Computed properties of Ag3Cu2 (P4mm)

The starting structure is a calculated one from the Open Quantum Materials Database.

r2SCAN: meta-GGA DFT (our DFT code), gave the structure
PBEsol: plane-wave DFT (our DFT code), relaxed for itself
PET-MAD-S 1.6: machine-learned potential, relaxed for itself

Computing times, on virtual CPUs of a shared AMD EPYC server
Method | k-points | One run
r2SCAN (our DFT code) | 10×10×2 | 1.7 min on 1 CPU
r2SCAN (VASP) | 10×10×2 | not given
PBEsol (our DFT code) | 10×10×2 | 58 s on 1 CPU
MS-PBEl (VASP) | 10×10×2 | not given
r2SCAN+D3(BJ)+SOC (our DFT code) | 10×10×2 | 1.9 min on 2 CPUs
HSE06 (our DFT code) | 10×10×2 | 47 s on 8 CPUs
PET-MAD-S 1.6 | n/a | under 1 s on 1 CPU
One run is the wall time to compute the 10-atom cell from scratch, at fixed geometry with those k-points, plus any analysis of its bands, orbitals and charges, which differs between methods.

The density of states is a broadened average over interpolated bands, and can be 20% or more from the value at the Fermi level itself.

The crystal is tetragonal (P4mm). Its primitive cell in fractional coordinates:
a, b, c = 2.868, 2.868, 18.207 Å; α, β, γ = 90°, 90°, 90°
Cu 0 0 0.9995
Cu 0 0 0.8455
Cu 0 0 0.6515
Cu 0.5 0.5 0.9226
Ag 0 0 0.4402
Ag 0 0 0.2116
Ag 0.5 0.5 0.748
Ag 0.5 0.5 0.5551
Ag 0.5 0.5 0.3258
Ag 0.5 0.5 0.0969

At 0 K, PBEsol finds no imaginary vibration at the zone centre, though PET-MAD-S 1.6 finds a vibration that is very soft or unstable. In r2SCAN it is unstable against its elements.

Property | Method and value
Formation energy (eV/atom) | r2SCAN gives 0.063, PBEsol gives 0.055, PET-MAD-S 1.6 gives 0.061
Volume per atom (Å³) | r2SCAN gives 14.98, PBEsol gives 14.56, PET-MAD-S 1.6 gives 15.00
Bulk modulus (GPa) | PBEsol gives 132, PET-MAD-S 1.6 gives 101
Density of states at E_F (states/eV per atom) | r2SCAN gives 0.29, PBEsol gives 0.30
Highest phonon at Γ (cm⁻¹) | PBEsol gives 228, PET-MAD-S 1.6 gives 217

It has no band gap in r2SCAN. It has none in HSE06 either.

A sample of this composition has been made, with a cell that fits Fm-3m (Klement, 1962).